Relaxed structures: InN

In InN, one In atom in 16 was replaced by Na or P. All runs used one cell of 32 atoms, in which the atoms and the lattice relaxed.

InN (F-43m), relaxed in r2SCAN+D4 (our DFT code):
{"group": "F-43m", "cell": {"a": 4.986}, "sites": [["In", "4a", 0, 0, 0], ["N", "4c", 0.25, 0.25, 0.25]]}

Na substituting for In in InN (F-43m), 1 in 16, spin-polarized, relaxed in r2SCAN (our DFT code):
{"group": "I-43m", "cell": {"a": 10.03}, "sites": [["In", "6b", 0, 0, 0.5], ["In", "24g", 0.0011, 0.2505, 0.7495], ["N", "8c", 0.1356, 0.1356, 0.1356], ["N", "24g", 0.1244, 0.1244, 0.6247], ["Na", "2a", 0, 0, 0]]}

Na substituting for In in InN (F-43m), 1 in 16, spin-polarized, relaxed in PBEsol (our DFT code):
{"group": "I-43m", "cell": {"a": 10.003}, "sites": [["In", "6b", 0, 0, 0.5], ["In", "24g", 0.0006, 0.2503, 0.7497], ["N", "8c", 0.1356, 0.1356, 0.1356], ["N", "24g", 0.1243, 0.1243, 0.6248], ["Na", "2a", 0, 0, 0]]}

Na substituting for In in InN (F-43m), 1 in 16, spin-polarized, relaxed in r2SCAN+D4 (our DFT code):
{"group": "I-43m", "cell": {"a": 10.001}, "sites": [["In", "6b", 0, 0, 0.5], ["In", "24g", 0.0011, 0.2504, 0.7496], ["N", "8c", 0.1352, 0.1352, 0.1352], ["N", "24g", 0.1245, 0.1245, 0.6246], ["Na", "2a", 0, 0, 0]]}

Na substituting for In in InN (F-43m), 1 in 16, spin-polarized, relaxed in mBEEF (VASP):
{"group": "I-43m", "cell": {"a": 10.046}, "sites": [["In", "6b", 0, 0, 0.5], ["In", "24g", 0.0012, 0.2509, 0.7491], ["N", "8c", 0.1354, 0.1354, 0.1354], ["N", "24g", 0.1244, 0.1244, 0.6247], ["Na", "2a", 0, 0, 0]]}

Na substituting for In in InN (F-43m), 1 in 16, spin-polarized, relaxed in LDA (CP2K) (doubtful):
{"group": "I-43m", "cell": {"a": 9.941}, "sites": [["In", "6b", 0, 0, 0.5], ["In", "24g", 0.0002, 0.2495, 0.7505], ["N", "8c", 0.1336, 0.1336, 0.1336], ["N", "24g", 0.1245, 0.1245, 0.6247], ["Na", "2a", 0, 0, 0]]}

P substituting for In in InN (F-43m), 1 in 16, relaxed in r2SCAN (our DFT code):
{"group": "I-43m", "cell": {"a": 9.914}, "sites": [["In", "6b", 0, 0, 0.5], ["In", "24g", 0.002, 0.2461, 0.7539], ["N", "8c", 0.0989, 0.0989, 0.0989], ["N", "24g", 0.1243, 0.3723, 0.3723], ["P", "2a", 0, 0, 0]]}

P substituting for In in InN (F-43m), 1 in 16, relaxed in PBEsol (our DFT code):
{"group": "I-43m", "cell": {"a": 9.888}, "sites": [["In", "6b", 0, 0, 0.5], ["In", "24g", 0.0019, 0.2461, 0.7539], ["N", "8c", 0.0994, 0.0994, 0.0994], ["N", "24g", 0.1243, 0.3723, 0.3723], ["P", "2a", 0, 0, 0]]}

P substituting for In in InN (F-43m), 1 in 16, relaxed in r2SCAN+D4 (our DFT code):
{"group": "I-43m", "cell": {"a": 9.885}, "sites": [["In", "6b", 0, 0, 0.5], ["In", "24g", 0.0017, 0.246, 0.754], ["N", "8c", 0.0991, 0.0991, 0.0991], ["N", "24g", 0.1244, 0.3723, 0.3723], ["P", "2a", 0, 0, 0]]}

P substituting for In in InN (F-43m), 1 in 16, relaxed in mBEEF (VASP):
{"group": "I-43m", "cell": {"a": 9.938}, "sites": [["In", "6b", 0, 0, 0.5], ["In", "24g", 0.0032, 0.246, 0.754], ["N", "8c", 0.0983, 0.0983, 0.0983], ["N", "24g", 0.1238, 0.3721, 0.3721], ["P", "2a", 0, 0, 0]]}

P substituting for In in InN (F-43m), 1 in 16, relaxed in LDA (CP2K):
{"group": "I-43m", "cell": {"a": 9.842}, "sites": [["In", "6b", 0, 0, 0.5], ["In", "24g", 0.0014, 0.246, 0.754], ["N", "8c", 0.0992, 0.0992, 0.0992], ["N", "24g", 0.1245, 0.3724, 0.3724], ["P", "2a", 0, 0, 0]]}
